Monoclinic Al8P3As4Sb from first principles

Al8P3As4Sb was derived from Ga8P3As4Sb (Pm; itself made from Ga2PAs by substitution) by replacing Ga by Al.

HSE06: hybrid DFT (our DFT code), gave the structure
G0W0@r2SCAN: many-body GW (VASP), at the HSE06 geometry
r2SCAN: meta-GGA DFT (our DFT code), relaxed for itself

Computing times, on virtual CPUs of a shared AMD EPYC server
Method | k-points | One run
HSE06 (our DFT code) | 3×5×2 | 81 s on 2 CPUs
r2SCAN (our DFT code) | 4×6×2 | 96 s on 1 CPU
LAK (VASP) | 4×6×2 | not given
rMS-RPBEl (VASP) | 4×6×2 | not given
B3PW91 (VASP) | 2×3×1 | not given
G0W0@r2SCAN (VASP) | 2×4×1 | not given
One run is the wall time to compute the 16-atom cell from scratch, at fixed geometry with those k-points, plus any analysis of its bands, orbitals and charges, which differs between methods. Semilocal runs correct the energies, forces and stresses of HSE06 (our DFT code) for a coarse k-mesh, and a single run's time leaves them out.

The G0W0@r2SCAN k-mesh misses a band edge, which was reached by a step of 0.41 eV along the r2SCAN bands. Spin-orbit coupling is left out of the properties listed below, though the crystal holds Sb. The formation energy's elemental references include orthorhombic P. The HSE06 k-mesh is coarse, which can put its gap about 0.05 eV off.

Property | Method and value
Band gap (eV) | HSE06 gives 1.32, G0W0@r2SCAN gives 1.51, r2SCAN gives 1.03
Formation energy (eV/atom) | HSE06 gives −0.597, r2SCAN gives −0.600
Volume per atom (Å³) | HSE06 gives 22.71, r2SCAN gives 22.71
Harmonic-mean electron mass (m_e) | r2SCAN gives 0.305

In HSE06 the gap is indirect. The machine-learned potential PET-OMat-S+D3(BJ) disagrees on the formation energy, giving −0.403 eV/atom. PBEsol in our DFT code disagrees on the formation energy, giving −0.424 eV/atom.

At 0 K, HSE06 finds no imaginary vibration at the zone centre.

The crystal is monoclinic (Pm). Its primitive cell in extended XYZ format, in Å:
16
Lattice="6.9391 0 -0.0003 0 4.0031 0 -2.3135 0 13.0811" pbc="T T T"
P 4.625 0 0.804
P 1.158 2.002 0.82
P 3.457 2.002 7.356
Al -0.011 0 0.077
Al -0.008 0 9.978
Al 2.452 0 6.506
Al 4.625 0 3.159
Al 5.628 2.002 6.441
Al 1.163 2.002 3.216
Al 3.481 2.002 0.087
Al 3.48 2.002 9.775
As 2.34 0 4.04
As 4.594 0 10.685
As 1.192 2.002 10.718
As 5.763 2.002 3.992
Sb 0.005 0 7.373